Relaxed structures: Ti2IrCo

In Ti2IrCo, one Co atom in 8 was replaced by Rh, Pt or Au. All runs used one cell of 32 atoms, in which the atoms and the lattice relaxed.

Ti2IrCo (R-3m), spin-polarized, relaxed in r2SCAN:
{"group": "R-3m", "cell": {"a": 4.319, "c": 10.582}, "sites": [["Co", "3a", 0, 0, 0], ["Ir", "3b", 0, 0, 0.5], ["Ti", "6c", 0, 0, 0.2498]]}

Rh substituting for Co in Ti2IrCo (R-3m), 1 in 8, spin-polarized, relaxed in r2SCAN:
{"group": "R-3m", "cell": {"a": 8.654, "c": 21.204}, "sites": [["Co", "3b", 0, 0, 0.5], ["Co", "9d", 0, 0.5, 0.5], ["Co", "9e", 0, 0.5, 0], ["Ir", "6c", 0, 0, 0.2499], ["Ir", "18h", 0.0002, 0.5001, 0.25], ["Rh", "3a", 0, 0, 0], ["Ti", "6c", 0, 0, 0.1266], ["Ti", "6c", 0, 0, 0.3751], ["Ti", "18h", 0.0004, 0.5002, 0.125], ["Ti", "18h", 0.0046, 0.5023, 0.3756]]}

Rh substituting for Co in Ti2IrCo (R-3m), 1 in 8, spin-polarized, relaxed in PBEsol:
{"group": "R-3m", "cell": {"a": 8.572, "c": 20.997}, "sites": [["Co", "3b", 0, 0, 0.5], ["Co", "9d", 0, 0.5, 0.5], ["Co", "9e", 0, 0.5, 0], ["Ir", "6c", 0, 0, 0.2499], ["Ir", "18h", 0.0003, 0.5001, 0.25], ["Rh", "3a", 0, 0, 0], ["Ti", "6c", 0, 0, 0.1267], ["Ti", "6c", 0, 0, 0.3753], ["Ti", "18h", 0.0011, 0.5006, 0.1251], ["Ti", "18h", 0.0048, 0.5024, 0.3757]]}

Pt substituting for Co in Ti2IrCo (R-3m), 1 in 8, spin-polarized, relaxed in r2SCAN:
{"group": "R-3m", "cell": {"a": 8.666, "c": 21.238}, "sites": [["Co", "3b", 0, 0, 0.5], ["Co", "9d", 0, 0.5, 0.5], ["Co", "9e", 0, 0.5, 0], ["Ir", "6c", 0, 0, 0.2499], ["Ir", "18h", 0, 0.5, 0.7499], ["Pt", "3a", 0, 0, 0], ["Ti", "6c", 0, 0, 0.1277], ["Ti", "6c", 0, 0, 0.3754], ["Ti", "18h", 0.0012, 0.5006, 0.1251], ["Ti", "18h", 0.0073, 0.5037, 0.376]]}

Pt substituting for Co in Ti2IrCo (R-3m), 1 in 8, spin-polarized, relaxed in PBEsol:
{"group": "R-3m", "cell": {"a": 8.585, "c": 21.03}, "sites": [["Co", "3b", 0, 0, 0.5], ["Co", "9d", 0, 0.5, 0.5], ["Co", "9e", 0, 0.5, 0], ["Ir", "6c", 0, 0, 0.2499], ["Ir", "18h", 0, 0.5, 0.7499], ["Pt", "3a", 0, 0, 0], ["Ti", "6c", 0, 0, 0.1277], ["Ti", "6c", 0, 0, 0.3757], ["Ti", "18h", 0.0023, 0.5012, 0.1253], ["Ti", "18h", 0.0076, 0.5038, 0.376]]}

Au substituting for Co in Ti2IrCo (R-3m), 1 in 8, spin-polarized, relaxed in r2SCAN:
{"group": "R-3m", "cell": {"a": 8.682, "c": 21.28}, "sites": [["Au", "3a", 0, 0, 0], ["Co", "3b", 0, 0, 0.5], ["Co", "9d", 0, 0.5, 0.5], ["Co", "9e", 0, 0.5, 0], ["Ir", "6c", 0, 0, 0.2501], ["Ir", "18h", 0.0016, 0.5008, 0.2497], ["Ti", "6c", 0, 0, 0.1283], ["Ti", "6c", 0, 0, 0.3758], ["Ti", "18h", 0.002, 0.501, 0.1252], ["Ti", "18h", 0.0085, 0.5043, 0.3762]]}

Au substituting for Co in Ti2IrCo (R-3m), 1 in 8, spin-polarized, relaxed in PBEsol:
{"group": "R-3m", "cell": {"a": 8.599, "c": 21.07}, "sites": [["Au", "3a", 0, 0, 0], ["Co", "3b", 0, 0, 0.5], ["Co", "9d", 0, 0.5, 0.5], ["Co", "9e", 0, 0.5, 0], ["Ir", "6c", 0, 0, 0.2499], ["Ir", "18h", 0.001, 0.5005, 0.2498], ["Ti", "6c", 0, 0, 0.1284], ["Ti", "6c", 0, 0, 0.376], ["Ti", "18h", 0.003, 0.5015, 0.1254], ["Ti", "18h", 0.0093, 0.5047, 0.3762]]}
